Relaxed structures: NiSnF6

A uniaxial stress strained NiSnF6 along [0001]. Positive strain is tensile. The atoms and the rest of the lattice relaxed, so that the only stress is the imposed one.

NiSnF6 (R-3), spin-polarized, relaxed in LDA (GPAW):
{"group": "R-3", "cell": {"a": 4.872, "c": 13.661}, "sites": [["F", "18f", 0.0023, 0.3477, 0.7501], ["Ni", "3a", 0, 0, 0], ["Sn", "3b", 0, 0, 0.5]]}

NiSnF6 (R-3), spin-polarized, relaxed in r2SCAN-L (VASP):
{"group": "R-3", "cell": {"a": 5.029, "c": 13.922}, "sites": [["F", "18f", 0.0001, 0.3561, 0.2495], ["Ni", "3a", 0, 0, 0], ["Sn", "3b", 0, 0, 0.5]]}

NiSnF6 (R-3), spin-polarized, relaxed in vdW-DF-C09 (SIESTA) (doubtful: it relaxed to a cell whose proportions differ from the given one's by over 8%):
{"group": "R-3", "cell": {"a": 4.891, "c": 13.854}, "sites": [["F", "18f", 0.0013, 0.3386, 0.416], ["Ni", "3a", 0, 0, 0], ["Sn", "3b", 0, 0, 0.5]]}

NiSnF6 (R-3), -1% uniaxial strain along [0001], spin-polarized, relaxed in HSE06 (our DFT code):
{"group": "R-3", "cell": {"a": 5.332, "c": 13.636}, "sites": [["F", "18f", 0.0039, 0.6029, 0.2493], ["Ni", "3a", 0, 0, 0], ["Sn", "3b", 0, 0, 0.5]]}

NiSnF6 (R-3), -1% uniaxial strain along [0001], spin-polarized, relaxed in PBEsol (our DFT code):
{"group": "R-3", "cell": {"a": 5.153, "c": 13.627}, "sites": [["F", "18f", 0.0003, 0.3717, 0.75], ["Ni", "3a", 0, 0, 0], ["Sn", "3b", 0, 0, 0.5]]}

NiSnF6 (R-3), -1% uniaxial strain along [0001], spin-polarized, relaxed in r2SCAN (our DFT code):
{"group": "R-3", "cell": {"a": 5.106, "c": 13.697}, "sites": [["F", "18f", 0.0016, 0.3681, 0.2495], ["Ni", "3a", 0, 0, 0], ["Sn", "3b", 0, 0, 0.5]]}

NiSnF6 (R-3), -1% uniaxial strain along [0001], spin-polarized, relaxed in LDA (GPAW):
{"group": "R-3", "cell": {"a": 4.899, "c": 13.522}, "sites": [["F", "18f", 0.0019, 0.3484, 0.7499], ["Ni", "3a", 0, 0, 0], ["Sn", "3b", 0, 0, 0.5]]}

NiSnF6 (R-3), -1% uniaxial strain along [0001], spin-polarized, relaxed in r2SCAN-L (VASP):
{"group": "R-3", "cell": {"a": 5.058, "c": 13.782}, "sites": [["F", "18f", 0.0005, 0.6432, 0.2497], ["Ni", "3a", 0, 0, 0], ["Sn", "3b", 0, 0, 0.5]]}

NiSnF6 (R-3), -1% uniaxial strain along [0001], spin-polarized, relaxed in vdW-DF-C09 (SIESTA) (doubtful: it relaxed to a cell whose proportions differ from the given one's by over 8%):
{"group": "R-3", "cell": {"a": 4.913, "c": 13.714}, "sites": [["F", "18f", 0.0013, 0.3383, 0.4159], ["Ni", "3a", 0, 0, 0], ["Sn", "3b", 0, 0, 0.5]]}

NiSnF6 (R-3), -2% uniaxial strain along [0001], spin-polarized, relaxed in HSE06 (our DFT code):
{"group": "R-3", "cell": {"a": 5.359, "c": 13.499}, "sites": [["F", "18f", 0.0043, 0.6021, 0.2496], ["Ni", "3a", 0, 0, 0], ["Sn", "3b", 0, 0, 0.5]]}

NiSnF6 (R-3), -2% uniaxial strain along [0001], spin-polarized, relaxed in PBEsol (our DFT code):
{"group": "R-3", "cell": {"a": 5.182, "c": 13.489}, "sites": [["F", "18f", 0.0001, 0.6273, 0.2502], ["Ni", "3a", 0, 0, 0], ["Sn", "3b", 0, 0, 0.5]]}

NiSnF6 (R-3), -2% uniaxial strain along [0001], spin-polarized, relaxed in r2SCAN (our DFT code):
{"group": "R-3", "cell": {"a": 5.134, "c": 13.559}, "sites": [["F", "18f", 0.002, 0.3693, 0.2498], ["Ni", "3a", 0, 0, 0], ["Sn", "3b", 0, 0, 0.5]]}

NiSnF6 (R-3), -2% uniaxial strain along [0001], spin-polarized, relaxed in LDA (GPAW):
{"group": "R-3", "cell": {"a": 4.924, "c": 13.385}, "sites": [["F", "18f", 0.0015, 0.6526, 0.7497], ["Ni", "3a", 0, 0, 0], ["Sn", "3b", 0, 0, 0.5]]}

NiSnF6 (R-3), -2% uniaxial strain along [0001], spin-polarized, relaxed in r2SCAN-L (VASP):
{"group": "R-3", "cell": {"a": 5.09, "c": 13.643}, "sites": [["F", "18f", 0.0009, 0.359, 0.2499], ["Ni", "3a", 0, 0, 0], ["Sn", "3b", 0, 0, 0.5]]}

NiSnF6 (R-3), -2% uniaxial strain along [0001], spin-polarized, relaxed in vdW-DF-C09 (SIESTA) (doubtful: it relaxed to a cell whose proportions differ from the given one's by over 8%):
{"group": "R-3", "cell": {"a": 4.934, "c": 13.576}, "sites": [["F", "18f", 0.0014, 0.6631, 0.4158], ["Ni", "3a", 0, 0, 0], ["Sn", "3b", 0, 0, 0.5]]}

NiSnF6 (R-3), -3% uniaxial strain along [0001], spin-polarized, relaxed in HSE06 (our DFT code):
{"group": "R-3", "cell": {"a": 5.387, "c": 13.361}, "sites": [["F", "18f", 0.0047, 0.4035, 0.2499], ["Ni", "3a", 0, 0, 0], ["Sn", "3b", 0, 0, 0.5]]}

NiSnF6 (R-3), -3% uniaxial strain along [0001], spin-polarized, relaxed in PBEsol (our DFT code):
{"group": "R-3", "cell": {"a": 5.211, "c": 13.352}, "sites": [["F", "18f", 0.0005, 0.3741, 0.2505], ["Ni", "3a", 0, 0, 0], ["Sn", "3b", 0, 0, 0.5]]}

NiSnF6 (R-3), -3% uniaxial strain along [0001], spin-polarized, relaxed in r2SCAN (our DFT code):
{"group": "R-3", "cell": {"a": 5.164, "c": 13.42}, "sites": [["F", "18f", 0.0023, 0.3708, 0.25], ["Ni", "3a", 0, 0, 0], ["Sn", "3b", 0, 0, 0.5]]}

NiSnF6 (R-3), -3% uniaxial strain along [0001], spin-polarized, relaxed in LDA (GPAW):
{"group": "R-3", "cell": {"a": 4.951, "c": 13.249}, "sites": [["F", "18f", 0.0011, 0.6517, 0.7496], ["Ni", "3a", 0, 0, 0], ["Sn", "3b", 0, 0, 0.5]]}

NiSnF6 (R-3), -3% uniaxial strain along [0001], spin-polarized, relaxed in r2SCAN-L (VASP):
{"group": "R-3", "cell": {"a": 5.122, "c": 13.504}, "sites": [["F", "18f", 0.0013, 0.3608, 0.2501], ["Ni", "3a", 0, 0, 0], ["Sn", "3b", 0, 0, 0.5]]}

NiSnF6 (R-3), -3% uniaxial strain along [0001], spin-polarized, relaxed in vdW-DF-C09 (SIESTA) (doubtful: it relaxed to a cell whose proportions differ from the given one's by over 8%):
{"group": "R-3", "cell": {"a": 4.954, "c": 13.437}, "sites": [["F", "18f", 0.0015, 0.3384, 0.4158], ["Ni", "3a", 0, 0, 0], ["Sn", "3b", 0, 0, 0.5]]}

NiSnF6 (R-3), -3% uniaxial strain along [0001], other dimensions held, spin-polarized, relaxed in HSE06 (our DFT code):
{"group": "R-3", "cell": {"a": 5.303, "c": 13.361}, "sites": [["F", "18f", 0.0043, 0.6133, 0.2498], ["Ni", "3a", 0, 0, 0], ["Sn", "3b", 0, 0, 0.5]]}

NiSnF6 (R-3), -3% uniaxial strain along [0001], other dimensions held, spin-polarized, relaxed in PBEsol (our DFT code):
{"group": "R-3", "cell": {"a": 5.124, "c": 13.352}, "sites": [["F", "18f", 0, 0.6371, 0.7496], ["Ni", "3a", 0, 0, 0], ["Sn", "3b", 0, 0, 0.5]]}

NiSnF6 (R-3), -3% uniaxial strain along [0001], other dimensions held, spin-polarized, relaxed in r2SCAN (our DFT code):
{"group": "R-3", "cell": {"a": 5.076, "c": 13.42}, "sites": [["F", "18f", 0.0019, 0.6423, 0.25], ["Ni", "3a", 0, 0, 0], ["Sn", "3b", 0, 0, 0.5]]}

NiSnF6 (R-3), -3% uniaxial strain along [0001], other dimensions held, spin-polarized, relaxed in LDA (GPAW):
{"group": "R-3", "cell": {"a": 4.872, "c": 13.249}, "sites": [["F", "18f", 0.0016, 0.6609, 0.7495], ["Ni", "3a", 0, 0, 0], ["Sn", "3b", 0, 0, 0.5]]}

NiSnF6 (R-3), -3% uniaxial strain along [0001], other dimensions held, spin-polarized, relaxed in r2SCAN-L (VASP):
{"group": "R-3", "cell": {"a": 5.03, "c": 13.504}, "sites": [["F", "18f", 0.0008, 0.6511, 0.2501], ["Ni", "3a", 0, 0, 0], ["Sn", "3b", 0, 0, 0.5]]}

NiSnF6 (R-3), -3% uniaxial strain along [0001], other dimensions held, spin-polarized, relaxed in vdW-DF-C09 (SIESTA) (doubtful: it relaxed to a cell whose proportions differ from the given one's by over 8%):
{"group": "R-3", "cell": {"a": 4.891, "c": 13.437}, "sites": [["F", "18f", 0.004, 0.3267, 0.749], ["Ni", "3a", 0, 0, 0], ["Sn", "3b", 0, 0, 0.5]]}
